Relaxed structures from a DFT study of I on As's site in AlAs (F-43m)

They can include metastable forms and reference structures, such as a clean host or a free molecule. Learned potentials proposed many of the starting structures, and made any amorphous part.

A periodic cell (Al27As26I, charge +2), relaxed in r2SCAN:
54
Lattice="-8.5181 0 8.5181 0 8.5181 8.5181 -8.5181 8.5181 0" pbc="T T T"
Al -2.839 5.673 2.851
Al -0.207 3.064 3.046
Al -5.461 8.31 3.054
As -4.256 4.251 4.258
As -7.122 7.08 4.28
As -9.948 9.916 4.273
Al -11.357 5.69 5.676
Al -5.663 5.673 5.675
Al -8.504 8.531 5.709
Al -2.836 8.493 5.678
Al -11.352 11.358 5.68
Al -5.681 11.35 5.716
Al -8.525 14.189 5.682
As -7.134 4.284 7.071
As -9.94 7.109 7.094
As -4.257 7.094 7.101
As -12.761 9.917 7.083
As -7.091 9.938 7.111
As -9.933 12.77 7.101
Al -5.473 3.06 8.309
Al -0.209 8.316 8.304
Al -8.511 5.718 8.52
Al -11.327 8.532 8.528
Al -5.674 8.514 8.519
Al -8.513 11.352 8.519
Al -2.873 11.352 8.519
Al -11.351 14.19 8.509
Al -5.689 14.169 8.529
As -9.96 4.285 9.898
As -12.753 7.079 9.911
As -7.097 7.111 9.935
I -15.611 9.915 9.943
As -9.923 9.939 9.941
As -4.266 9.941 9.932
As -7.094 12.764 9.937
As -12.753 12.798 9.973
As -9.953 15.599 9.963
Al -2.864 8.53 11.345
Al -8.502 14.168 11.344
Al -5.682 5.716 11.35
Al -8.515 8.515 11.357
Al -11.319 11.349 11.351
Al -5.676 11.351 11.357
As -9.931 7.094 12.775
As -7.1 9.94 12.765
As -12.749 9.972 12.803
As -15.576 12.8 12.799
As -9.939 12.793 12.775
As -12.773 15.627 12.777
Al -5.687 8.531 14.167
Al -8.513 11.353 14.156
As -9.961 9.973 15.587
As -12.774 12.793 15.613
As -15.589 15.599 15.595

A periodic cell (Al27As26I), relaxed in r2SCAN:
54
Lattice="-8.5181 0 8.5181 0 8.5181 8.5181 -8.5181 8.5181 0" pbc="T T T"
Al -5.681 2.861 2.833
Al -0.139 3.022 2.999
Al -5.48 8.387 3.036
As -4.256 4.279 4.258
As -7.114 7.092 4.261
As -9.952 9.94 4.269
Al -2.83 2.859 5.685
Al -5.674 5.693 5.689
Al -0.028 5.726 5.716
Al -8.507 8.536 5.691
Al -2.687 8.384 5.825
As -7.126 4.281 7.07
As -9.943 7.115 7.09
As -4.314 7.093 7.135
As -12.765 9.939 7.077
As -7.093 9.951 7.1
As -9.932 12.768 7.101
Al -0.779 7.727 7.736
Al -5.519 3.022 8.372
Al -8.516 5.705 8.516
Al -2.799 5.722 8.491
Al -11.344 8.536 8.524
Al -5.697 8.521 8.523
Al -8.526 11.357 8.508
Al -2.853 11.353 8.507
Al -5.693 14.191 8.497
As -9.959 4.279 9.909
As -12.772 7.092 9.918
As -7.093 7.1 9.938
I -15.651 9.885 9.897
As -9.936 9.952 9.939
As -4.273 9.953 9.936
As -7.108 12.791 9.924
As -12.748 12.792 9.969
As -9.975 15.614 10.006
Al -8.509 8.522 11.332
Al -8.536 14.19 11.339
Al -11.344 5.693 11.357
Al -2.863 8.531 11.354
Al -11.354 11.333 11.384
Al -14.192 14.2 11.361
As -9.898 7.094 12.714
As -7.097 9.953 12.757
As -15.581 12.794 12.809
As -9.935 12.783 12.774
As -12.769 15.634 12.781
As -12.667 9.894 12.887
Al -5.679 8.53 14.168
Al -14.166 11.334 14.2
Al -8.526 11.353 14.176
Al -11.357 14.198 14.192
As -12.773 12.784 15.618
As -15.547 15.615 15.575
As -9.898 10.035 15.65

A periodic cell (Al27As26I, charge +1, atomic moments summing to 0.3 μB), relaxed in r2SCAN:
54
Lattice="-8.5181 0 8.5181 0 8.5181 8.5181 -8.5181 8.5181 0" pbc="T T T"
Al -5.672 2.85 2.841
Al -0.159 3.019 3.001
Al -5.5 8.364 3.016
As -4.253 4.271 4.261
As -7.116 7.084 4.271
As -9.951 9.93 4.274
Al -2.83 2.857 5.685
Al -11.358 5.683 5.674
Al -5.663 5.687 5.687
Al -0.008 5.684 5.691
Al -8.506 8.532 5.696
Al -2.789 8.473 5.725
Al -5.67 11.344 5.695
As -7.129 4.284 7.073
As -9.943 7.112 7.089
As -4.272 7.099 7.118
As -12.76 9.929 7.08
As -7.091 9.943 7.105
As -9.926 12.769 7.107
Al -0.61 7.904 7.905
Al -5.517 3.017 8.353
Al -8.516 5.712 8.516
Al -2.825 5.682 8.509
Al -11.338 8.532 8.526
Al -5.682 8.518 8.523
Al -8.514 11.353 8.52
Al -2.866 11.356 8.52
Al -5.684 14.175 8.517
As -9.957 4.283 9.905
As -12.762 7.085 9.918
As -7.094 7.105 9.938
I -15.664 9.88 9.887
As -9.929 9.944 9.941
As -4.267 9.947 9.94
As -7.095 12.778 9.936
As -12.762 12.785 9.964
As -9.983 15.584 9.999
Al -8.51 8.518 11.349
Al -8.516 14.174 11.348
Al -11.346 5.687 11.369
Al -5.678 5.693 11.355
Al -2.864 8.53 11.357
Al -11.341 11.343 11.362
As -9.915 7.099 12.759
As -12.73 9.937 12.823
As -7.093 9.947 12.763
As -15.585 12.787 12.792
As -9.939 12.782 12.774
As -12.772 15.627 12.779
Al -5.677 8.53 14.167
Al -8.513 11.355 14.163
As -9.954 10.017 15.595
As -12.774 12.784 15.613
As -15.552 15.585 15.568

A periodic cell (Al27As26I, charge +1, atomic moments summing to 0.3 μB), relaxed in r2SCAN:
54
Lattice="-8.5181 0 8.5181 0 8.5181 8.5181 -8.5181 8.5181 0" pbc="T T T"
Al -5.676 2.846 2.835
Al -0.155 3.026 3.013
Al -5.487 8.364 3.024
As -4.255 4.268 4.257
As -7.111 7.092 4.271
As -9.947 9.934 4.278
Al -2.826 2.861 5.686
Al -11.353 5.681 5.676
Al -5.658 5.691 5.683
Al -0.009 5.704 5.705
Al -8.501 8.533 5.703
Al -2.778 8.474 5.729
Al -5.67 11.349 5.695
As -7.117 4.288 7.074
As -9.935 7.108 7.093
As -4.268 7.107 7.114
As -12.752 9.932 7.082
As -7.088 9.949 7.107
As -9.925 12.779 7.107
Al -0.573 7.944 7.937
Al -5.501 3.026 8.354
Al -8.504 5.712 8.524
Al -2.809 5.705 8.504
Al -11.327 8.532 8.528
Al -5.677 8.523 8.522
Al -8.511 11.359 8.518
Al -2.86 11.361 8.522
Al -5.679 14.179 8.515
As -9.952 4.287 9.914
As -12.758 7.09 9.918
As -7.088 7.112 9.94
I -15.655 9.887 9.891
As -9.923 9.949 9.94
As -4.262 9.949 9.939
As -7.094 12.784 9.933
As -12.753 12.797 9.963
As -9.972 15.597 10.005
Al -8.512 14.178 11.349
Al -11.346 5.689 11.371
Al -5.674 5.696 11.354
Al -8.507 8.522 11.351
Al -2.86 8.531 11.36
Al -11.335 11.348 11.36
As -9.913 7.105 12.759
As -12.726 9.948 12.822
As -7.09 9.948 12.765
As -15.583 12.799 12.797
As -9.932 12.788 12.774
As -12.765 15.628 12.779
Al -5.668 8.531 14.166
Al -8.506 11.362 14.163
As -9.952 10.027 15.591
As -12.77 12.787 15.616
As -15.542 15.598 15.572

A periodic cell (Al27As26I, charge +1, atomic moments summing to 0.2 μB), relaxed in r2SCAN:
54
Lattice="-8.5181 0 8.5181 0 8.5181 8.5181 -8.5181 8.5181 0" pbc="T T T"
Al -5.665 2.84 2.848
Al -2.829 5.67 2.856
Al -0.217 3.074 3.054
Al -5.428 8.275 3.09
As -4.247 4.254 4.265
As -7.126 7.065 4.296
As -9.945 9.913 4.271
Al -11.357 5.69 5.675
Al -5.653 5.668 5.688
Al -0.016 5.671 5.672
Al -8.508 8.533 5.704
Al -2.836 8.483 5.678
Al -11.353 11.349 5.68
Al -5.675 11.357 5.714
As -7.152 4.286 7.07
As -9.948 7.12 7.086
As -4.263 7.1 7.111
As -12.764 9.913 7.085
As -7.092 9.941 7.112
As -9.939 12.772 7.094
Al -5.464 3.073 8.298
Al -0.238 8.289 8.278
Al -8.524 5.72 8.509
Al -2.841 5.67 8.504
Al -11.333 8.534 8.525
Al -5.674 8.52 8.521
Al -8.523 11.357 8.511
Al -2.873 11.359 8.513
Al -5.688 14.174 8.53
As -9.96 4.287 9.883
As -12.742 7.069 9.906
As -7.096 7.107 9.935
I -15.607 9.886 9.944
As -9.924 9.942 9.938
As -4.266 9.944 9.935
As -7.094 12.757 9.938
As -12.752 12.802 9.983
As -9.963 15.588 9.968
Al -2.859 8.534 11.348
Al -8.502 14.173 11.345
Al -5.672 5.716 11.36
Al -8.514 8.52 11.354
Al -11.323 11.355 11.355
As -9.924 7.101 12.765
As -7.098 9.944 12.763
As -12.74 9.981 12.814
As -15.567 12.803 12.802
As -9.938 12.798 12.769
As -12.767 15.636 12.782
Al -5.684 8.534 14.17
Al -8.521 11.359 14.155
As -9.969 9.984 15.579
As -12.778 12.799 15.616
As -15.584 15.589 15.584

A periodic cell (Al64As63I, charge +2), relaxed in r2SCAN:
128
Lattice="-11.3574 0 11.3574 0 11.3574 11.3574 -11.3574 11.3574 0" pbc="T T T"
Al -2.867 5.705 2.851
Al -5.655 8.493 2.855
Al -0.226 3.072 3.064
Al -8.291 11.136 3.068
As -4.262 4.258 4.258
As -7.098 7.094 4.26
As -9.966 9.909 4.29
As -12.805 12.75 4.287
Al -5.682 0.006 5.675
Al -2.863 2.851 5.703
Al -5.676 5.677 5.682
Al -0.012 5.704 5.706
Al -14.197 8.522 5.679
Al -8.503 8.493 5.703
Al -2.842 8.512 5.682
Al -5.653 11.341 5.705
Al -11.349 11.366 5.723
Al -8.521 14.193 5.726
As -7.1 4.258 7.096
As -9.947 7.102 7.095
As -4.258 7.095 7.099
As -12.781 9.939 7.102
As -7.098 9.937 7.103
As -15.616 12.771 7.098
As -9.935 12.779 7.123
As -12.775 15.616 7.102
Al -5.654 2.851 8.494
Al -14.201 5.686 8.513
Al -8.506 5.705 8.491
Al -2.841 5.677 8.517
Al -17.037 8.522 8.518
Al -11.354 8.524 8.519
Al -5.675 8.512 8.516
Al -0.014 8.492 8.494
Al -2.866 11.342 8.491
Al -14.193 11.364 8.523
Al -8.511 11.351 8.533
Al -11.362 14.202 8.533
Al -5.683 14.194 8.521
Al -8.522 17.034 8.525
As -9.973 4.293 9.904
As -12.784 7.109 9.931
As -7.099 7.101 9.939
As -15.614 9.939 9.935
As -9.94 9.939 9.938
As -4.262 9.937 9.938
As -18.428 12.751 9.909
As -12.775 12.776 9.94
As -7.098 12.781 9.938
As -15.614 15.616 9.94
As -9.934 15.616 9.94
As -12.777 18.452 9.939
Al -8.296 3.071 11.132
Al -0.227 11.138 11.129
Al -5.652 5.704 11.347
Al -2.863 8.493 11.344
Al -11.354 5.729 11.36
Al -14.196 8.524 11.361
Al -8.512 8.532 11.351
Al -16.994 11.366 11.366
Al -11.354 11.359 11.361
Al -5.692 11.351 11.351
Al -14.183 14.202 11.354
Al -8.521 14.192 11.361
Al -2.887 14.195 11.359
Al -11.362 17.022 11.353
Al -5.685 17.035 11.361
Al -8.525 19.834 11.365
As -12.81 4.294 12.743
As -18.425 9.909 12.75
As -15.62 7.101 12.768
As -9.939 7.124 12.776
As -12.778 9.939 12.775
As -7.098 9.94 12.779
I -21.295 12.769 12.779
As -15.594 12.779 12.78
As -9.938 12.777 12.778
As -4.282 12.78 12.774
As -18.425 15.649 12.81
As -12.776 15.616 12.781
As -7.1 15.617 12.774
As -9.938 18.435 12.778
As -15.614 18.458 12.786
As -12.807 21.267 12.805
Al -8.523 5.727 14.192
Al -11.364 8.532 14.203
Al -5.68 8.523 14.193
Al -14.184 11.351 14.204
Al -8.521 11.359 14.194
Al -2.883 11.366 14.188
Al -16.99 14.193 14.194
Al -11.354 14.192 14.194
Al -5.692 14.202 14.201
Al -14.191 17.034 14.193
Al -8.512 17.022 14.202
Al -11.35 19.834 14.19
As -12.777 7.101 15.616
As -15.613 9.937 15.618
As -9.936 9.939 15.616
As -12.778 12.781 15.616
As -7.1 12.776 15.615
As -21.262 15.649 15.649
As -15.612 15.626 15.622
As -9.941 15.617 15.615
As -18.451 18.465 15.621
As -12.781 18.456 15.62
As -15.62 21.297 15.619
As -18.422 12.81 15.651
Al -8.522 8.523 17.035
Al -11.364 11.351 17.022
Al -14.194 14.194 17.032
Al -8.513 14.202 17.022
Al -17.034 17.043 17.039
Al -11.354 17.035 17.03
As -9.941 12.78 18.432
As -12.785 15.627 18.448
As -12.778 9.938 18.453
As -15.617 12.787 18.455
As -18.45 15.626 18.462
As -21.286 18.458 18.458
As -15.618 18.465 18.455
As -18.454 21.296 18.452
Al -8.527 11.366 19.831
Al -11.356 14.195 19.827
As -12.812 12.812 21.26
As -15.623 15.627 21.288
As -18.453 18.456 21.292
As -21.268 21.267 21.265

A periodic cell (Al64As63I), relaxed in r2SCAN:
128
Lattice="-11.3574 0 11.3574 0 11.3574 11.3574 -11.3574 11.3574 0" pbc="T T T"
Al -2.845 5.686 2.857
Al -5.658 8.499 2.851
Al -0.16 3.013 3.02
Al -8.342 11.197 3.015
As -4.262 4.257 4.261
As -7.095 7.092 4.262
As -9.953 9.91 4.279
As -12.799 12.757 4.283
Al -2.849 2.847 5.693
Al -5.668 5.681 5.689
Al -8.506 8.499 5.699
Al -5.62 11.346 5.738
Al -11.35 11.358 5.703
Al -8.505 14.182 5.72
Al -11.343 17.049 5.708
As -7.095 4.257 7.094
As -9.942 7.09 7.101
As -4.247 7.096 7.11
As -12.778 9.933 7.101
As -7.093 9.928 7.103
As -15.619 12.77 7.095
As -9.933 12.767 7.119
As -12.771 15.611 7.096
Al -5.664 2.847 8.508
Al -8.5 5.686 8.511
Al -11.352 8.516 8.523
Al -5.682 8.508 8.531
Al -8.503 11.343 8.532
Al -14.194 11.359 8.52
Al -11.357 14.199 8.528
Al -5.648 14.159 8.514
Al -14.188 17.017 8.527
Al -0.031 8.554 8.563
Al -2.725 11.25 8.631
As -9.952 4.278 9.914
As -12.777 7.095 9.938
As -7.094 7.085 9.948
As -15.614 9.933 9.937
As -9.933 9.931 9.944
As -18.432 12.757 9.914
As -12.773 12.773 9.942
As -7.097 12.776 9.943
As -15.619 15.61 9.944
As -9.928 15.611 9.938
As -12.776 18.421 9.939
As -4.304 9.921 9.961
Al -0.766 10.585 10.591
Al -8.337 3.014 11.195
Al -2.795 8.552 11.329
Al -11.366 17.013 11.349
Al -8.527 19.849 11.345
Al -11.35 5.693 11.364
Al -14.192 8.516 11.362
Al -8.506 8.516 11.361
Al -5.701 11.339 11.361
Al -17.013 11.358 11.365
Al -11.351 11.353 11.364
Al -14.187 14.199 11.358
Al -8.516 14.192 11.358
Al -2.861 14.19 11.354
Al -17.008 17.048 11.371
Al -5.684 17.025 11.353
I -21.335 12.726 12.736
As -12.8 4.277 12.763
As -15.614 7.09 12.773
As -9.932 7.1 12.783
As -18.436 9.91 12.762
As -12.77 9.931 12.781
As -7.099 9.927 12.793
As -15.597 12.767 12.782
As -9.933 12.773 12.782
As -4.271 12.771 12.775
As -18.422 15.63 12.814
As -12.777 15.611 12.787
As -7.1 15.615 12.78
As -9.943 18.442 12.771
As -15.595 18.466 12.767
As -12.798 21.286 12.854
Al -8.511 5.696 14.204
Al -11.353 8.516 14.208
Al -14.183 11.343 14.211
Al -8.512 11.348 14.202
Al -2.867 11.348 14.198
Al -16.995 14.182 14.21
Al -11.357 14.192 14.199
Al -5.681 14.195 14.196
Al -14.205 17.032 14.196
Al -8.519 17.033 14.196
Al -11.369 19.849 14.187
Al -17.027 19.856 14.195
As -12.765 7.084 15.621
As -15.612 9.928 15.622
As -9.921 9.926 15.615
As -12.772 12.777 15.617
As -7.1 12.782 15.615
As -15.599 15.603 15.637
As -9.935 15.615 15.614
As -18.446 18.449 15.627
As -12.779 18.445 15.621
As -15.626 21.292 15.622
As -18.407 12.781 15.665
As -21.259 15.63 15.651
Al -14.184 8.508 17.032
Al -11.353 11.34 17.012
Al -5.688 11.351 17.027
Al -8.518 14.195 17.033
Al -17.03 17.022 17.043
Al -11.361 17.025 17.03
Al -19.878 19.855 17.046
Al -14.198 19.872 17.03
Al -14.201 14.158 17.066
As -12.753 9.922 18.408
As -9.939 12.771 18.442
As -12.776 15.614 18.449
As -18.45 21.292 18.445
As -15.547 12.716 18.526
As -18.435 15.603 18.474
As -21.305 18.466 18.48
As -15.611 18.453 18.461
Al -8.516 11.348 19.847
Al -11.36 14.19 19.853
Al -19.876 17.032 19.868
Al -14.194 17.022 19.878
Al -17.042 19.873 19.874
As -12.758 12.868 21.313
As -15.622 15.614 21.296
As -18.451 18.446 21.294
As -21.218 21.286 21.274

A periodic cell (Al64As63I, charge +1, atomic moments summing to 0.3 μB), relaxed in r2SCAN:
128
Lattice="-11.3574 0 11.3574 0 11.3574 11.3574 -11.3574 11.3574 0" pbc="T T T"
Al -2.853 5.695 2.852
Al -5.656 8.497 2.854
Al -0.169 3.021 3.022
Al -8.333 11.185 3.024
As -4.259 4.258 4.259
As -7.097 7.094 4.26
As -9.956 9.911 4.284
As -12.799 12.756 4.283
Al -2.855 2.848 5.699
Al -5.673 5.678 5.683
Al -8.503 8.497 5.701
Al -2.831 8.513 5.686
Al -5.65 11.34 5.706
Al -11.351 11.36 5.71
Al -8.513 14.186 5.718
Al -11.361 17.049 5.7
As -7.098 4.258 7.097
As -9.943 7.094 7.095
As -4.253 7.092 7.104
As -12.779 9.934 7.099
As -7.094 9.933 7.106
As -15.619 12.769 7.095
As -9.934 12.772 7.117
As -12.774 15.613 7.101
Al -5.659 2.848 8.502
Al -8.504 5.695 8.503
Al -11.354 8.517 8.518
Al -5.67 8.514 8.526
Al -8.51 11.347 8.533
Al -2.823 11.331 8.532
Al -14.195 11.358 8.52
Al -11.359 14.198 8.529
Al -5.67 14.18 8.517
Al -14.189 17.03 8.525
Al -8.521 17.031 8.516
Al -11.362 19.867 8.518
As -9.959 4.281 9.913
As -12.78 7.099 9.933
As -7.095 7.095 9.939
As -15.616 9.934 9.935
As -9.938 9.931 9.941
As -4.267 9.935 9.95
As -18.431 12.756 9.915
As -12.775 12.772 9.94
As -7.096 12.777 9.938
As -15.614 15.613 9.94
As -9.931 15.612 9.939
As -12.772 18.444 9.943
Al -0.607 10.745 10.749
Al -8.335 3.022 11.187
Al -11.353 5.707 11.361
Al -14.196 8.516 11.36
Al -8.509 8.521 11.356
Al -5.692 11.345 11.355
Al -17.006 11.36 11.364
Al -11.353 11.355 11.362
Al -14.186 14.198 11.355
Al -8.517 14.191 11.358
Al -2.876 14.193 11.363
Al -17.015 17.049 11.354
Al -11.364 17.017 11.35
Al -5.681 17.029 11.354
Al -8.52 19.836 11.36
Al -14.197 19.867 11.353
I -21.323 12.736 12.748
As -12.8 4.281 12.756
As -15.618 7.094 12.772
As -9.935 7.107 12.779
As -18.432 9.911 12.758
As -12.774 9.931 12.776
As -7.099 9.933 12.784
As -15.598 12.772 12.78
As -9.935 12.775 12.779
As -4.278 12.775 12.778
As -18.423 15.637 12.809
As -12.776 15.612 12.782
As -7.097 15.616 12.774
As -15.62 18.447 12.779
As -9.938 18.435 12.776
As -12.816 21.259 12.847
Al -8.516 5.707 14.198
Al -11.358 8.521 14.205
Al -14.182 11.347 14.203
Al -8.516 11.353 14.197
Al -2.877 11.36 14.2
Al -16.997 14.185 14.201
Al -11.356 14.191 14.197
Al -5.689 14.2 14.201
Al -14.199 17.031 14.193
Al -8.514 17.023 14.2
Al -11.353 19.836 14.194
Al -17.035 19.867 14.193
As -12.774 7.095 15.62
As -15.608 9.932 15.62
As -9.93 9.933 15.615
As -12.776 12.777 15.617
As -7.098 12.776 15.616
As -21.263 15.637 15.649
As -15.607 15.613 15.624
As -9.94 15.616 15.617
As -12.78 18.448 15.62
As -18.449 18.455 15.622
As -15.624 21.291 15.621
As -18.419 12.794 15.653
Al -11.36 11.345 17.021
Al -5.684 11.352 17.03
Al -14.198 14.18 17.044
Al -8.512 14.2 17.025
Al -17.035 17.027 17.036
Al -11.361 17.029 17.032
Al -19.879 19.866 17.037
Al -14.198 19.872 17.033
As -12.764 9.934 18.446
As -9.935 12.774 18.435
As -12.78 15.618 18.45
As -18.451 21.291 18.447
As -15.609 12.76 18.463
As -18.447 15.613 18.465
As -21.293 18.447 18.453
As -15.618 18.454 18.453
Al -8.514 11.359 19.837
Al -11.351 14.192 19.837
Al -14.199 17.032 19.872
Al -17.039 19.872 19.873
As -12.804 12.848 21.266
As -15.62 15.618 21.292
As -18.451 18.448 21.292
As -21.224 21.259 21.255

A periodic cell (Al27As26I, charge +2), relaxed in HSE06:
54
Lattice="-8.5181 0 8.5181 0 8.5181 8.5181 -8.5181 8.5181 0" pbc="T T T"
Al -5.673 2.84 2.839
Al -2.835 5.672 2.85
Al -0.21 3.062 3.051
Al -5.457 8.308 3.061
As -4.257 4.258 4.256
As -7.125 7.073 4.281
As -9.956 9.909 4.282
Al -2.837 2.849 5.68
Al -11.356 5.689 5.675
Al -5.662 5.671 5.681
Al -0.01 5.674 5.68
Al -8.499 8.53 5.712
Al -2.834 8.497 5.68
Al -5.683 11.347 5.721
As -7.145 4.285 7.073
As -9.942 7.11 7.089
As -4.256 7.096 7.099
As -12.754 9.906 7.077
As -7.093 9.94 7.118
As -9.931 12.774 7.1
Al -5.465 3.063 8.302
Al -0.217 8.31 8.296
Al -8.511 5.727 8.523
Al -2.835 5.671 8.505
Al -11.321 8.529 8.533
Al -5.672 8.512 8.514
Al -2.883 11.35 8.524
Al -8.516 11.356 8.518
Al -5.688 14.159 8.531
As -9.959 4.284 9.89
As -12.754 7.075 9.908
As -7.095 7.12 9.937
I -15.61 9.913 9.938
As -9.916 9.939 9.94
As -4.276 9.938 9.935
As -7.095 12.76 9.938
As -12.75 12.802 9.98
As -9.956 15.593 9.967
Al -2.869 8.531 11.343
Al -11.313 11.348 11.349
Al -8.503 14.16 11.344
Al -5.683 5.722 11.351
Al -8.519 8.511 11.359
As -9.935 7.096 12.776
As -7.097 9.94 12.753
As -12.745 9.98 12.806
As -15.571 12.803 12.803
As -9.941 12.792 12.778
As -12.77 15.628 12.779
Al -8.509 11.349 14.149
Al -5.691 8.53 14.161
As -9.963 9.986 15.588
As -12.772 12.793 15.609
As -15.582 15.593 15.596

A periodic cell (Al27As26I, charge +1, net moment 1 μB), relaxed in HSE06:
54
Lattice="-8.5181 0 8.5181 0 8.5181 8.5181 -8.5181 8.5181 0" pbc="T T T"
Al -5.669 2.848 2.844
Al -0.141 3.011 2.99
Al -5.506 8.374 3.011
As -4.248 4.269 4.266
As -7.124 7.089 4.266
As -9.944 9.925 4.266
Al -11.355 5.68 5.677
Al -5.665 5.691 5.682
Al -8.505 8.535 5.704
Al -2.789 8.488 5.724
Al -5.673 11.343 5.7
Al -11.346 11.363 5.686
Al -8.512 14.206 5.695
As -7.13 4.281 7.071
As -9.94 7.108 7.093
As -4.257 7.095 7.113
As -12.768 9.925 7.086
As -7.092 9.944 7.113
As -9.935 12.784 7.099
Al -0.604 7.908 7.912
Al -5.528 3.011 8.371
Al -8.511 5.711 8.521
Al -11.331 8.535 8.527
Al -5.678 8.511 8.514
Al -8.525 11.358 8.508
Al -2.875 11.354 8.523
Al -11.338 14.205 8.523
Al -5.691 14.168 8.521
As -9.959 4.281 9.904
As -12.767 7.09 9.91
As -7.095 7.113 9.937
I -15.681 9.849 9.868
As -9.922 9.944 9.94
As -4.277 9.943 9.937
As -7.099 12.76 9.933
As -12.763 12.787 9.973
As -9.977 15.596 10.01
Al -8.511 14.167 11.341
Al -11.35 5.69 11.367
Al -5.681 5.699 11.352
Al -8.518 8.512 11.353
Al -2.873 8.534 11.358
Al -11.335 11.342 11.359
As -9.919 7.096 12.773
As -12.732 9.948 12.82
As -7.096 9.943 12.755
As -15.576 12.789 12.792
As -9.938 12.786 12.772
As -12.77 15.621 12.78
Al -5.675 8.532 14.158
Al -8.511 11.354 14.155
As -9.948 10.023 15.602
As -12.776 12.787 15.614
As -15.542 15.596 15.573

A periodic cell (Al27As26I), relaxed in HSE06:
54
Lattice="-8.5181 0 8.5181 0 8.5181 8.5181 -8.5181 8.5181 0" pbc="T T T"
Al -5.68 2.855 2.834
Al -0.126 3.019 2.994
Al -5.482 8.4 3.034
As -4.256 4.276 4.258
As -7.117 7.093 4.255
As -9.948 9.936 4.264
Al -2.832 2.851 5.683
Al -5.675 5.694 5.686
Al -0.027 5.731 5.722
Al -8.506 8.536 5.693
Al -2.676 8.389 5.835
As -7.127 4.278 7.069
As -9.942 7.113 7.092
As -4.308 7.094 7.133
As -12.769 9.936 7.082
As -7.093 9.956 7.099
As -9.938 12.771 7.096
Al -0.764 7.743 7.751
Al -5.523 3.018 8.385
Al -8.515 5.704 8.519
Al -2.794 5.727 8.492
Al -11.342 8.536 8.527
Al -5.7 8.52 8.519
Al -8.53 11.359 8.503
Al -2.86 11.353 8.508
Al -5.699 14.187 8.498
As -9.961 4.276 9.909
As -12.778 7.093 9.916
As -7.093 7.102 9.938
I -15.674 9.859 9.874
As -4.276 9.949 9.933
As -9.936 9.956 9.939
As -7.108 12.781 9.924
As -12.744 12.796 9.971
As -9.974 15.622 10.011
Al -8.513 8.522 11.33
Al -8.534 14.186 11.333
Al -11.346 5.693 11.357
Al -2.869 8.531 11.357
Al -11.357 11.334 11.385
Al -14.193 14.198 11.359
As -9.898 7.096 12.719
As -7.099 9.949 12.755
As -15.579 12.798 12.812
As -9.934 12.785 12.771
As -12.768 15.628 12.782
As -12.661 9.895 12.893
Al -5.676 8.53 14.162
Al -14.166 11.335 14.198
Al -8.526 11.354 14.171
Al -11.356 14.195 14.193
As -12.776 12.787 15.619
As -15.541 15.622 15.576
As -9.891 10.043 15.658

A periodic cell (Al27As26I, charge +2), relaxed in DD-RSH-CAM:
54
Lattice="-8.5181 0 8.5181 0 8.5181 8.5181 -8.5181 8.5181 0" pbc="T T T"
Al -5.672 2.84 2.84
Al -2.835 5.672 2.849
Al -0.206 3.058 3.047
Al -5.461 8.312 3.057
As -4.257 4.258 4.257
As -7.126 7.074 4.28
As -9.955 9.908 4.281
Al -2.837 2.848 5.68
Al -11.356 5.689 5.675
Al -5.663 5.67 5.681
Al -0.008 5.673 5.68
Al -8.499 8.53 5.712
Al -2.834 8.497 5.68
Al -5.683 11.347 5.721
As -7.146 4.284 7.073
As -9.943 7.111 7.089
As -4.255 7.096 7.099
As -12.755 9.906 7.078
As -7.093 9.94 7.119
As -9.931 12.774 7.1
Al -5.47 3.059 8.306
Al -0.214 8.314 8.3
Al -8.511 5.727 8.523
Al -2.835 5.671 8.506
Al -11.322 8.53 8.533
Al -5.672 8.511 8.514
Al -2.883 11.349 8.524
Al -8.516 11.356 8.518
Al -5.688 14.159 8.531
As -9.958 4.284 9.889
As -12.755 7.076 9.907
As -7.095 7.12 9.937
I -15.61 9.913 9.938
As -9.915 9.939 9.94
As -4.276 9.938 9.935
As -7.095 12.759 9.938
As -12.751 12.802 9.981
As -9.955 15.594 9.968
Al -2.868 8.531 11.342
Al -11.313 11.348 11.349
Al -8.502 14.16 11.344
Al -5.683 5.722 11.351
Al -8.519 8.511 11.36
As -9.935 7.095 12.776
As -7.097 9.94 12.753
As -12.746 9.981 12.805
As -15.57 12.802 12.802
As -9.941 12.793 12.778
As -12.77 15.629 12.779
Al -8.509 11.348 14.149
Al -5.691 8.53 14.161
As -9.963 9.987 15.588
As -12.771 12.793 15.609
As -15.581 15.594 15.597

A periodic cell (Al27As26I, charge +1, net moment 1 μB), relaxed in DD-RSH-CAM:
54
Lattice="-8.5181 0 8.5181 0 8.5181 8.5181 -8.5181 8.5181 0" pbc="T T T"
Al -5.669 2.848 2.845
Al -0.136 3.007 2.984
Al -5.51 8.379 3.006
As -4.248 4.269 4.267
As -7.125 7.09 4.265
As -9.942 9.926 4.265
Al -11.355 5.68 5.677
Al -5.666 5.691 5.683
Al -8.505 8.535 5.703
Al -2.79 8.492 5.723
Al -5.673 11.343 5.7
Al -11.346 11.362 5.686
As -7.13 4.281 7.071
As -9.941 7.108 7.093
As -4.254 7.095 7.114
As -12.769 9.926 7.088
As -7.092 9.944 7.113
As -9.935 12.788 7.099
Al -0.6 7.912 7.915
Al -5.533 3.006 8.376
Al -8.511 5.711 8.521
Al -11.331 8.535 8.527
Al -5.677 8.511 8.514
Al -8.526 11.358 8.507
Al -2.875 11.354 8.524
Al -11.339 14.203 8.527
Al -5.691 14.168 8.523
As -9.959 4.28 9.904
As -12.768 7.091 9.909
As -7.095 7.113 9.937
I -15.685 9.845 9.864
As -9.921 9.944 9.94
As -4.278 9.943 9.937
As -7.099 12.759 9.933
As -12.765 12.785 9.975
As -9.977 15.597 10.011
Al -8.51 14.167 11.341
Al -11.35 5.69 11.367
Al -5.681 5.699 11.352
Al -8.519 8.511 11.353
Al -2.873 8.535 11.358
Al -11.335 11.342 11.359
As -9.919 7.097 12.776
As -12.734 9.949 12.819
As -7.096 9.943 12.754
As -15.575 12.787 12.789
As -9.938 12.786 12.772
As -12.769 15.621 12.78
Al -5.675 8.533 14.158
Al -8.51 11.354 14.155
Al -17.027 14.205 14.212
As -9.947 10.024 15.603
As -12.776 12.787 15.615
As -15.541 15.597 15.574
